Relaxed structures: ZrTiAg

Films of ZrTiAg were cut with (001), (100), (110) or (101) faces. Each has the bulk's composition, and bare surfaces. The in-plane lattice was held at the bulk's, and all atoms relaxed.

ZrTiAg (P4/nmm), relaxed in r2SCAN:
{"group": "P4/nmm", "origin": 2, "cell": {"a": 3.494, "c": 9.395}, "sites": [["Ag", "2c", 0.25, 0.25, 0.4212], ["Ti", "2c", 0.25, 0.25, 0.0636], ["Zr", "2c", 0.25, 0.25, 0.7496]]}

ZrTiAg (P4/nmm), relaxed in r2SCAN+D3(BJ)-ATM:
{"group": "P4/nmm", "origin": 2, "cell": {"a": 3.479, "c": 9.367}, "sites": [["Ag", "2c", 0.25, 0.25, 0.4212], ["Ti", "2c", 0.25, 0.25, 0.0638], ["Zr", "2c", 0.25, 0.25, 0.7496]]}

The (001) surface of ZrTiAg (P4/nmm), 9.3 Å film, relaxed in r2SCAN:
6
Lattice="3.4941 0 0 0 3.4941 0 0 0 20.8289" pbc="T T F"
Ag 1.747 0 6.449
Zr 0 1.747 8.1
Ti 1.747 0 9.833
Ti 0 1.747 10.996
Zr 1.747 0 12.729
Ag 0 1.747 14.38

The (001) surface of ZrTiAg (P4/nmm), 9.3 Å film, relaxed in PBEsol:
6
Lattice="3.4552 0 0 0 3.4552 0 0 0 20.8289" pbc="T T F"
Ag 1.728 0 6.516
Zr 0 1.728 8.133
Ti 1.728 0 9.831
Ti 0 1.728 10.998
Zr 1.728 0 12.696
Ag 0 1.728 14.313

The (001) surface of ZrTiAg (P4/nmm), 9.3 Å film, relaxed in r2SCAN+D3(BJ)-ATM:
6
Lattice="3.4797 0 0 0 3.4797 0 0 0 20.8289" pbc="T T F"
Ag 1.74 0 6.45
Zr 0 1.74 8.102
Ti 1.74 0 9.835
Ti 0 1.74 10.994
Zr 1.74 0 12.727
Ag 0 1.74 14.379

The (100) surface of ZrTiAg (P4/nmm), 10.4 Å film, relaxed in r2SCAN:
18
Lattice="3.4941 0 0 0 9.393 0 0 0 21.638" pbc="T T F"
Ag 1.747 5.494 6.494
Ti 1.747 8.601 6.532
Zr 1.747 2.22 6.638
Ag 0 3.956 8.149
Ti 0 0.566 8.158
Zr 0 7.034 8.22
Ag 1.747 5.411 9.95
Ti 1.747 8.806 9.93
Zr 1.747 2.366 9.956
Ti 0 0.587 11.708
Ag 0 3.982 11.688
Zr 0 7.027 11.682
Zr 1.747 2.359 13.418
Ag 1.747 5.437 13.489
Ti 1.747 8.827 13.48
Zr 0 7.173 15
Ti 0 0.792 15.106
Ag 0 3.899 15.144

The (100) surface of ZrTiAg (P4/nmm), 10.4 Å film, relaxed in PBEsol:
18
Lattice="3.4552 0 0 0 9.2903 0 0 0 21.638" pbc="T T F"
Ag 1.728 5.427 6.545
Ti 1.728 8.511 6.582
Zr 1.728 2.188 6.669
Ti 0 0.586 8.197
Ag 0 3.907 8.182
Zr 0 6.96 8.251
Ti 1.728 8.704 9.938
Zr 1.728 2.337 9.964
Ag 1.728 5.349 9.954
Ti 0 0.586 11.7
Ag 0 3.941 11.684
Zr 0 6.953 11.674
Zr 1.728 2.33 13.387
Ti 1.728 8.704 13.441
Ag 1.728 5.384 13.456
Zr 0 7.103 14.969
Ti 0 0.779 15.056
Ag 0 3.864 15.093

The (100) surface of ZrTiAg (P4/nmm), 10.4 Å film, relaxed in r2SCAN+D3(BJ)-ATM:
18
Lattice="3.4797 0 0 0 9.3641 0 0 0 21.638" pbc="T T F"
Ag 1.74 5.473 6.501
Ti 1.74 8.572 6.537
Zr 1.74 2.218 6.64
Ti 0 0.568 8.166
Ag 0 3.944 8.162
Zr 0 7.011 8.228
Ti 1.74 8.778 9.935
Zr 1.74 2.358 9.959
Ag 1.74 5.395 9.954
Ti 0 0.587 11.703
Ag 0 3.969 11.684
Zr 0 7.006 11.679
Zr 1.74 2.353 13.41
Ag 1.74 5.42 13.476
Ti 1.74 8.796 13.472
Zr 0 7.146 14.998
Ti 0 0.792 15.101
Ag 0 3.891 15.137

The (110) surface of ZrTiAg (P4/nmm), 9.8 Å film, relaxed in r2SCAN:
24
Lattice="9.393 0 0 0 4.9415 0 0 0 20.3296" pbc="T T F"
Ti 8.815 1.235 6.444
Ti 0.578 3.706 6.444
Ag 5.461 1.235 6.487
Ag 3.932 3.706 6.487
Zr 2.331 1.235 6.551
Zr 7.062 3.706 6.551
Ti 0.596 1.235 8.928
Zr 7.048 1.235 8.902
Zr 2.345 3.706 8.902
Ti 8.797 3.706 8.928
Ag 3.948 1.235 8.955
Ag 5.445 3.706 8.955
Zr 2.345 1.235 11.427
Ag 5.445 1.235 11.375
Ti 8.797 1.235 11.402
Ti 0.596 3.706 11.402
Ag 3.948 3.706 11.375
Zr 7.048 3.706 11.427
Ag 3.932 1.235 13.843
Zr 7.062 1.235 13.779
Zr 2.331 3.706 13.779
Ag 5.461 3.706 13.843
Ti 0.578 1.235 13.885
Ti 8.815 3.706 13.885

The (110) surface of ZrTiAg (P4/nmm), 9.8 Å film, relaxed in PBEsol:
24
Lattice="9.2903 0 0 0 4.8864 0 0 0 20.3296" pbc="T T F"
Ag 5.397 1.222 6.519
Ti 8.697 1.222 6.543
Ti 0.593 3.665 6.543
Ag 3.894 3.665 6.519
Zr 2.326 1.222 6.579
Zr 6.964 3.665 6.579
Zr 6.978 1.222 8.914
Zr 2.312 3.665 8.914
Ti 0.603 1.222 8.954
Ag 3.902 1.222 8.965
Ag 5.388 3.665 8.965
Ti 8.687 3.665 8.954
Zr 2.312 1.222 11.416
Ag 5.388 1.222 11.364
Ti 8.687 1.222 11.376
Ti 0.603 3.665 11.376
Ag 3.902 3.665 11.364
Zr 6.978 3.665 11.416
Ti 0.593 1.222 13.787
Ag 3.894 1.222 13.81
Zr 6.964 1.222 13.75
Zr 2.326 3.665 13.75
Ag 5.397 3.665 13.81
Ti 8.697 3.665 13.787

The (110) surface of ZrTiAg (P4/nmm), 9.8 Å film, relaxed in r2SCAN+D3(BJ)-ATM:
24
Lattice="9.3641 0 0 0 4.921 0 0 0 20.3296" pbc="T T F"
Ag 5.443 1.23 6.497
Ti 8.786 1.23 6.455
Ti 0.579 3.691 6.455
Ag 3.921 3.691 6.497
Zr 2.329 1.23 6.555
Zr 7.036 3.691 6.555
Ti 0.597 1.23 8.933
Zr 7.027 1.23 8.907
Zr 2.338 3.691 8.907
Ti 8.767 3.691 8.933
Ag 3.936 1.23 8.96
Ag 5.428 3.691 8.96
Zr 2.338 1.23 11.422
Ag 5.428 1.23 11.37
Ti 8.767 1.23 11.397
Ti 0.597 3.691 11.397
Ag 3.936 3.691 11.37
Zr 7.027 3.691 11.422
Ag 3.921 1.23 13.833
Zr 7.036 1.23 13.774
Zr 2.329 3.691 13.774
Ag 5.443 3.691 13.833
Ti 0.579 1.23 13.874
Ti 8.786 3.691 13.874

The (101) surface of ZrTiAg (P4/nmm), 9.7 Å film, relaxed in r2SCAN:
18
Lattice="10.0219 0 0 0 3.4941 0 0 0 21.6057" pbc="T T F"
Ag 3.659 1.747 6.464
Ti 8.759 0 6.66
Zr 1.55 0 7.581
Zr 6.677 1.747 7.604
Ag 4.436 0 8.549
Ti 9.437 1.747 8.601
Ti 7.694 0 9.743
Ag 2.449 1.747 9.752
Zr 5.378 1.747 10.713
Zr 0.381 0 10.893
Ag 3.311 0 11.853
Ti 8.088 1.747 11.863
Ti 6.345 0 13.005
Ag 1.323 1.747 13.057
Zr 9.104 0 14.001
Zr 4.21 1.747 14.025
Ti 7.022 1.747 14.946
Ag 2.101 0 15.142

The (101) surface of ZrTiAg (P4/nmm), 9.7 Å film, relaxed in PBEsol:
18
Lattice="9.912 0 0 0 3.4552 0 0 0 21.6057" pbc="T T F"
Ag 3.626 1.728 6.517
Ti 8.67 0 6.704
Zr 1.53 0 7.603
Zr 6.596 1.728 7.637
Ag 4.39 0 8.58
Ti 9.35 1.728 8.629
Ti 7.6 0 9.739
Ag 2.427 1.728 9.759
Zr 5.321 1.728 10.72
Zr 0.375 0 10.886
Ag 3.27 0 11.846
Ti 8.009 1.728 11.867
Ti 6.259 0 12.977
Ag 1.307 1.728 13.025
Zr 9.013 0 13.968
Zr 4.167 1.728 14.003
Ti 6.938 1.728 14.902
Ag 2.07 0 15.088

The (101) surface of ZrTiAg (P4/nmm), 9.7 Å film, relaxed in r2SCAN+D3(BJ)-ATM:
18
Lattice="9.9898 0 0 0 3.4797 0 0 0 21.6057" pbc="T T F"
Ag 3.653 1.74 6.472
Ti 8.733 0 6.658
Zr 1.545 0 7.586
Zr 6.651 1.74 7.604
Ag 4.422 0 8.561
Ti 9.404 1.74 8.607
Ti 7.664 0 9.749
Ag 2.441 1.74 9.756
Zr 5.362 1.74 10.716
Zr 0.38 0 10.89
Ag 3.3 0 11.849
Ti 8.067 1.74 11.857
Ti 6.327 0 12.999
Ag 1.319 1.74 13.045
Zr 9.08 0 14.001
Zr 4.197 1.74 14.02
Ti 6.998 1.74 14.948
Ag 2.088 0 15.134
